Relaxed structures: HfSSe

Sheets with different numbers of (100) layers were taken from layered HfSSe, stacked as in the bulk. Indices refer to the conventional cell of the ordered crystal (P21/m). On the hexagonal axes of the simpler crystal in which S and Se aren't told apart, (100) is of the type {0001}. Each sheet stands free in vacuum, and its atoms and in-plane lattice relaxed.

A sheet of HfSSe (P21/m), 1 layer, relaxed in r2SCAN+D3(BJ) (VASP):
6
Lattice="3.6915 0 0 0 6.38 0 0 0 16.1951" pbc="T T F"
Se 0.923 5.857 6.512
S 2.769 2.646 6.697
Hf 0.923 1.623 8.091
Hf 2.769 4.757 8.104
S 0.923 3.734 9.498
Se 2.769 0.523 9.683

A sheet of HfSSe (P21/m), 2 layers, relaxed in r2SCAN+D3(BJ) (VASP):
12
Lattice="3.6876 0 0 0 6.3746 0 0 0 22.1662" pbc="T T F"
Se 0.922 5.849 6.439
S 2.766 2.651 6.616
Hf 0.922 1.625 8.008
Hf 2.766 4.753 8.036
S 0.922 3.728 9.432
Se 2.766 0.53 9.598
Se 0.922 5.769 12.569
S 2.766 2.571 12.734
Hf 0.922 1.545 14.131
Hf 2.766 4.674 14.158
S 0.922 3.647 15.55
Se 2.766 0.449 15.727

A sheet of HfSSe (P21/m), 3 layers, relaxed in r2SCAN+D3(BJ) (VASP):
18
Lattice="3.6863 0 0 0 6.3729 0 0 0 28.1373" pbc="T T F"
Se 0.922 5.846 6.369
S 2.765 2.648 6.546
Hf 0.922 1.623 7.939
Hf 2.765 4.75 7.966
S 0.922 3.725 9.363
Se 2.765 0.528 9.529
Se 0.922 5.764 12.497
S 2.765 2.577 12.655
Hf 0.922 1.548 14.049
Hf 2.765 4.672 14.088
S 0.922 3.644 15.483
Se 2.765 0.456 15.64
Se 0.922 5.693 18.609
S 2.765 2.496 18.774
Hf 0.922 1.47 20.171
Hf 2.765 4.598 20.198
S 0.922 3.572 21.591
Se 2.765 0.374 21.768

A sheet of HfSSe (P21/m), 3 layers, relaxed in PBE+D3(BJ) (VASP):
18
Lattice="3.664 0 0 0 6.329 0 0 0 28.1373" pbc="T T F"
Se 0.916 5.801 6.472
S 2.748 2.628 6.655
Hf 0.916 1.608 8.068
Hf 2.748 4.714 8.103
S 0.916 3.695 9.519
Se 2.748 0.523 9.687
Se 0.916 5.721 12.472
S 2.748 2.561 12.63
Hf 0.916 1.538 14.044
Hf 2.748 4.64 14.093
S 0.916 3.616 15.508
Se 2.748 0.457 15.665
Se 0.916 5.655 18.45
S 2.748 2.482 18.618
Hf 0.916 1.463 20.035
Hf 2.748 4.57 20.07
S 0.916 3.55 21.482
Se 2.748 0.377 21.665
